Relaxed structures: TiIr7

In TiIr7, every Ir atom was replaced by Cu, Rh or Pd. Each began in the structure of TiIr7, and the atoms and the lattice relaxed within its symmetry.

TiIr7 (Fm-3m), relaxed in optB86b-vdW (VASP):
{"group": "Fm-3m", "cell": {"a": 7.718}, "sites": [["Ir", "4b", 0, 0, 0.5], ["Ir", "24d", 0, 0.25, 0.25], ["Ti", "4a", 0, 0, 0]]}

TiIr7 (Fm-3m), relaxed in r2SCAN+rVV10 (VASP):
{"group": "Fm-3m", "cell": {"a": 7.695}, "sites": [["Ir", "4b", 0, 0, 0.5], ["Ir", "24d", 0, 0.25, 0.25], ["Ti", "4a", 0, 0, 0]]}

TiIr7 (Fm-3m), relaxed in MS-B86bl (VASP):
{"group": "Fm-3m", "cell": {"a": 7.655}, "sites": [["Ir", "4b", 0, 0, 0.5], ["Ir", "24d", 0, 0.25, 0.25], ["Ti", "4a", 0, 0, 0]]}

TiCu7 (Fm-3m), spin-polarized, relaxed in optB86b-vdW (VASP):
{"group": "Fm-3m", "cell": {"a": 7.344}, "sites": [["Cu", "4b", 0, 0, 0.5], ["Cu", "24d", 0, 0.25, 0.25], ["Ti", "4a", 0, 0, 0]]}

TiCu7 (Fm-3m), spin-polarized, relaxed in r2SCAN+rVV10 (VASP):
{"group": "Fm-3m", "cell": {"a": 7.294}, "sites": [["Cu", "4b", 0, 0, 0.5], ["Cu", "24d", 0, 0.25, 0.25], ["Ti", "4a", 0, 0, 0]]}

TiCu7 (Fm-3m), spin-polarized, relaxed in MS-B86bl (VASP):
{"group": "Fm-3m", "cell": {"a": 7.315}, "sites": [["Cu", "4b", 0, 0, 0.5], ["Cu", "24d", 0, 0.25, 0.25], ["Ti", "4a", 0, 0, 0]]}

TiCu7 (Fm-3m), spin-polarized, relaxed in HSE06 (our DFT code) (doubtful):
{"group": "Fm-3m", "cell": {"a": 7.432}, "sites": [["Cu", "4b", 0, 0, 0.5], ["Cu", "24d", 0, 0.25, 0.25], ["Ti", "4a", 0, 0, 0]]}

TiRh7 (Fm-3m), relaxed in optB86b-vdW (VASP):
{"group": "Fm-3m", "cell": {"a": 7.622}, "sites": [["Rh", "4b", 0, 0, 0.5], ["Rh", "24d", 0, 0.25, 0.25], ["Ti", "4a", 0, 0, 0]]}

TiRh7 (Fm-3m), relaxed in r2SCAN+rVV10 (VASP):
{"group": "Fm-3m", "cell": {"a": 7.608}, "sites": [["Rh", "4b", 0, 0, 0.5], ["Rh", "24d", 0, 0.25, 0.25], ["Ti", "4a", 0, 0, 0]]}

TiRh7 (Fm-3m), relaxed in MS-B86bl (VASP):
{"group": "Fm-3m", "cell": {"a": 7.614}, "sites": [["Rh", "4b", 0, 0, 0.5], ["Rh", "24d", 0, 0.25, 0.25], ["Ti", "4a", 0, 0, 0]]}

TiPd7 (Fm-3m), relaxed in optB86b-vdW (VASP):
{"group": "Fm-3m", "cell": {"a": 7.803}, "sites": [["Pd", "4b", 0, 0, 0.5], ["Pd", "24d", 0, 0.25, 0.25], ["Ti", "4a", 0, 0, 0]]}

TiPd7 (Fm-3m), relaxed in r2SCAN+rVV10 (VASP):
{"group": "Fm-3m", "cell": {"a": 7.788}, "sites": [["Pd", "4b", 0, 0, 0.5], ["Pd", "24d", 0, 0.25, 0.25], ["Ti", "4a", 0, 0, 0]]}

TiPd7 (Fm-3m), relaxed in MS-B86bl (VASP):
{"group": "Fm-3m", "cell": {"a": 7.786}, "sites": [["Pd", "4b", 0, 0, 0.5], ["Pd", "24d", 0, 0.25, 0.25], ["Ti", "4a", 0, 0, 0]]}

TiPd7 (Fm-3m), relaxed in HSE06 (our DFT code):
{"group": "Fm-3m", "cell": {"a": 7.803}, "sites": [["Pd", "4b", 0, 0, 0.5], ["Pd", "24d", 0, 0.25, 0.25], ["Ti", "4a", 0, 0, 0]]}

TiCu7 (Fm-3m), held on the lattice of TiIr7, spin-polarized, relaxed in r2SCAN (our DFT code):
{"group": "Fm-3m", "cell": {"a": 7.693}, "sites": [["Cu", "4b", 0, 0, 0.5], ["Cu", "24d", 0, 0.25, 0.25], ["Ti", "4a", 0, 0, 0]]}

TiCu7 (Fm-3m), held on the lattice of TiIr7, spin-polarized, relaxed in PBEsol (our DFT code):
{"group": "Fm-3m", "cell": {"a": 7.661}, "sites": [["Cu", "4b", 0, 0, 0.5], ["Cu", "24d", 0, 0.25, 0.25], ["Ti", "4a", 0, 0, 0]]}

TiCu7 (Fm-3m), held on the lattice of TiIr7, spin-polarized, relaxed in optB86b-vdW (VASP):
{"group": "Fm-3m", "cell": {"a": 7.718}, "sites": [["Cu", "4b", 0, 0, 0.5], ["Cu", "24d", 0, 0.25, 0.25], ["Ti", "4a", 0, 0, 0]]}

TiCu7 (Fm-3m), held on the lattice of TiIr7, spin-polarized, relaxed in r2SCAN+rVV10 (VASP):
{"group": "Fm-3m", "cell": {"a": 7.695}, "sites": [["Cu", "4b", 0, 0, 0.5], ["Cu", "24d", 0, 0.25, 0.25], ["Ti", "4a", 0, 0, 0]]}

TiCu7 (Fm-3m), held on the lattice of TiIr7, spin-polarized, relaxed in MS-B86bl (VASP):
{"group": "Fm-3m", "cell": {"a": 7.655}, "sites": [["Cu", "4b", 0, 0, 0.5], ["Cu", "24d", 0, 0.25, 0.25], ["Ti", "4a", 0, 0, 0]]}

TiCu7 (Fm-3m), held on the lattice of TiIr7, spin-polarized, relaxed in HSE06 (our DFT code):
{"group": "Fm-3m", "cell": {"a": 7.658}, "sites": [["Cu", "4b", 0, 0, 0.5], ["Cu", "24d", 0, 0.25, 0.25], ["Ti", "4a", 0, 0, 0]]}
